V12IrRh3 (Fm-3)

V12IrRh3 was built from V3Ir (Pm-3n) by replacing 75% of the Ir by Rh in an ordered pattern.

Method
The geometry is from r2SCAN (VASP, 500 eV cutoff) under symmetry constraints. Values from PBEsol (VASP) and the machine-learned potential MACE-MPA-0 follow a separate relaxation.

Computing times, on virtual CPUs of a shared AMD EPYC server
Method | k-points | One run
r2SCAN (VASP) | 6×6×6 | not given
r2SCAN (GPAW) | 6×6×6 | 47 min on 8 CPUs
PBEsol (VASP) | 6×6×6 | not given
mBEEF (VASP) | 6×6×6 | not given
MACE-MPA-0 | n/a | under 1 s on 1 CPU
One run is the wall time to compute the 16-atom cell from scratch, at fixed geometry with those k-points, plus any analysis of its bands, orbitals and charges, which differs between methods.

The density of states is a broadened average over interpolated bands, and can be 20% or more from the value at the Fermi level itself.

Structure
The crystal is cubic (Fm-3). Its primitive cell in extended XYZ format, in Å:
16
Lattice="4.7547 0 4.7547 0 4.7547 4.7547 -4.7547 0 4.7547" pbc="T T T"
V 1.189 0.003 2.377
V 1.189 4.752 11.887
V -1.189 0.003 7.132
V -1.189 4.752 7.132
V 2.377 3.566 9.512
V -2.377 3.566 9.507
V -2.377 1.189 4.758
V 2.377 1.189 4.752
V 0.003 2.377 3.566
V -0.003 2.377 8.321
V 0.003 2.377 10.698
V -0.003 2.377 5.943
Rh 0 0 0
Rh 0 0 4.755
Rh 2.377 2.377 7.132
Ir -2.377 2.377 7.132

Properties
Property | r2SCAN | PBEsol | MACE-MPA-0
Formation energy (eV/atom) | −0.419 | −0.379 | −0.359
Volume per atom (Å³) | 13.44 | 13.16 | 13.41
Bulk modulus (GPa) | n/a | n/a | 205
Density of states within 0.4 eV of E_F (states/eV per atom) | 0.83 | 0.92 | n/a

It has no band gap in r2SCAN, and the states at the Fermi level are mainly V d.

Stability
At 0 K, MACE-MPA-0 finds no imaginary vibration at the zone centre.